HfTa3O8 (I4/mmm)

This crystal was derived from HfZr3O8 (I-42m; itself made from ZrO2 by substitution) by replacing Zr by Ta.

We optimised the atoms and lattice with plane-wave PBEsol in VASP, keeping the symmetry. For comparison we relaxed it with the machine-learned potential MACE-MPA-0.

Computing times, on virtual CPUs of a shared server
Method | k-points | One run
PBEsol (VASP) | 9×9×9 | 4.5 min on 2 CPUs
MACE-MPA-0 | n/a | under 1 s on 1 CPU
One run is the wall time to compute the 12-atom cell from scratch, at fixed geometry with those k-points, plus any analysis of its bands, orbitals and charges, which differs between methods.

The density of states is a broadened average over interpolated bands, and can be 20% or more from the value at the Fermi level itself. The orbitals' densities at the program's own Fermi level add up to more than the PBEsol density of states. Two such values in three are over 10% too low, and some by half.

data_HfTa3O8
_symmetry_space_group_name_H-M 'I4/mmm'
_symmetry_Int_Tables_number 139
_cell_length_a 4.977
_cell_length_b 4.977
_cell_length_c 9.926
_cell_angle_alpha 90
_cell_angle_beta 90
_cell_angle_gamma 90
loop_
_atom_site_label
_atom_site_fract_x
_atom_site_fract_y
_atom_site_fract_z
O1 0.2482 0.2482 0.1268
Ta1 0 0 0
Ta2 0 0.5 0.25
Hf1 0 0 0.5

Property | PBEsol | MACE-MPA-0
Formation energy (eV/atom) | −2.717 | −2.809
Volume per atom (Å³) | 10.24 | 10.55
Bulk modulus (GPa) | n/a | 300
Density of states within 0.4 eV of E_F (states/eV per atom) | 0.81 | n/a

It has no band gap in PBEsol, and the states at the Fermi level are mainly Ta d.

At 0 K, MACE-MPA-0 finds it unstable, with imaginary vibration at the zone centre (down to 171i cm⁻¹).